Crystal record: Mn2Ni4CdGa (R-3m)

This crystal was built from Mn2Ni4InGa (R-3m; itself made from Ni2MnIn by substitution) by replacing In by Cd.

PBEsol: plane-wave DFT (VASP), gave the structure
MACE-MPA-0: machine-learned potential, relaxed for itself

Computing times, on virtual CPUs of a shared Intel Xeon server
Method | k-points | One run
PBEsol (VASP) | 10×10×10 | 2.5 min on 8 CPUs
MACE-MPA-0 | n/a | under 1 s on 1 CPU
One run is the wall time to compute the 8-atom cell from scratch, at fixed geometry with those k-points, plus any analysis of its bands, orbitals and charges, which differs between methods.

The formation energy's elemental references include antiferromagnetic fcc Mn. The density of states is a broadened average over interpolated bands, and can be 20% or more from the value at the Fermi level itself. The spins were started parallel, and another order may lie lower.

The crystal is trigonal (R-3m). Its primitive cell in fractional coordinates:
a, b, c = 4.11, 4.11, 7.17 Å; α, β, γ = 106.66°, 106.66°, 60°
Mn 0.7499 0.7499 0.2498
Mn 0.2501 0.2501 0.7502
Ni 0.1183 0.1183 0.3548
Ni 0.371 0.371 0.1131
Ni 0.629 0.629 0.8869
Ni 0.8817 0.8817 0.6452
Ga 0 0 0
Cd 0.5 0.5 0.5

At 0 K, MACE-MPA-0 finds no imaginary vibration in a supercell of 32 atoms.

Property | Method and value
Formation energy (eV/atom) | PBEsol gives −0.104, MACE-MPA-0 gives −0.141
Spin moment per atom (μB) | PBEsol gives 1.04
Volume per atom (Å³) | PBEsol gives 12.37, MACE-MPA-0 gives 13.10
Bulk modulus (GPa) | MACE-MPA-0 gives 137
Density of states at E_F (states/eV per atom) | PBEsol gives 0.73

It has no band gap in PBEsol, and the states at the Fermi level are mainly Ni d and Mn d.